Rb2AuLiSe2 (C2/m)

This crystal was modelled from Rb2AuCuSe2 (C2/m) by replacing Cu by Li.

How was it computed?
Our DFT code relaxed the cell in r2SCAN, with our DFT code's soft PAW datasets, plane waves to 500 eV, Gaussian smearing of 0.02 eV. That geometry also served for G0W0@HSE06 (VASP). A copy was also relaxed with PBEsol (our DFT code) and the machine-learned potential PET-OMAD-S.

Computing times, on virtual CPUs of a shared AMD EPYC server
Method | k-points | One run
r2SCAN (our DFT code) | 6×6×5 | 68 s on 1 CPU
PBEsol (our DFT code) | 6×6×5 | 35 s on 1 CPU
MS2 (GPAW) | 6×6×5 | not given
DD-r2SCANH (VASP) | 3×3×3 | not given
HSE06 (VASP) | 3×3×3 | not given
G0W0@HSE06 (VASP) | 3×3×2 | not given
evGW0@r2SCAN (VASP) | 3×3×2 | not given
PET-OMAD-S | n/a | under 1 s on 1 CPU
One run is the wall time to compute the 6-atom cell from scratch, at fixed geometry with those k-points, plus any analysis of its bands, orbitals and charges, which differs between methods. One run of DD-r2SCANH (VASP) leaves out the run for its permittivity. Semilocal runs correct the energies, forces and stresses of HSE06 (VASP) for a coarse k-mesh, and a single run's time leaves them out.

The G0W0@HSE06 gap is rough, as its basis and k-mesh aren't fully converged.

Where are the atoms?
data_Rb2AuLiSe2
_symmetry_space_group_name_H-M 'C2/m'
_symmetry_Int_Tables_number 12
_cell_length_a 15.848
_cell_length_b 5.076
_cell_length_c 5.203
_cell_angle_alpha 90
_cell_angle_beta 90.51
_cell_angle_gamma 90
loop_
_atom_site_label
_atom_site_fract_x
_atom_site_fract_y
_atom_site_fract_z
Li1 0 0 0
Se1 0.1287 0 0.7607
Rb1 0.6536 0 0.2755
Au1 0 0 0.5

What does the calculation predict?
Property | r2SCAN | G0W0@HSE06 | PBEsol | PET-OMAD-S
Band gap (eV) | 2.22 | 3.74 | 1.77 | n/a
Formation energy (eV/atom) | −1.072 | n/a | −0.884 | −0.878
Volume per atom (Å³) | 34.87 | n/a | 33.93 | 34.05
Mean static permittivity | 7.7 | n/a | 8.8 | n/a
Bulk modulus (GPa) | n/a | n/a | 14 | 14
Harmonic-mean electron mass (m_e) | 0.424 | n/a | 0.388 | n/a

In r2SCAN the gap is indirect; the valence edge is mainly Se p. The self-consistent evGW0@r2SCAN in the program VASP gives a band gap of 3.69 eV.

What is known of its stability?
At 0 K, r2SCAN finds no imaginary vibration at the zone centre.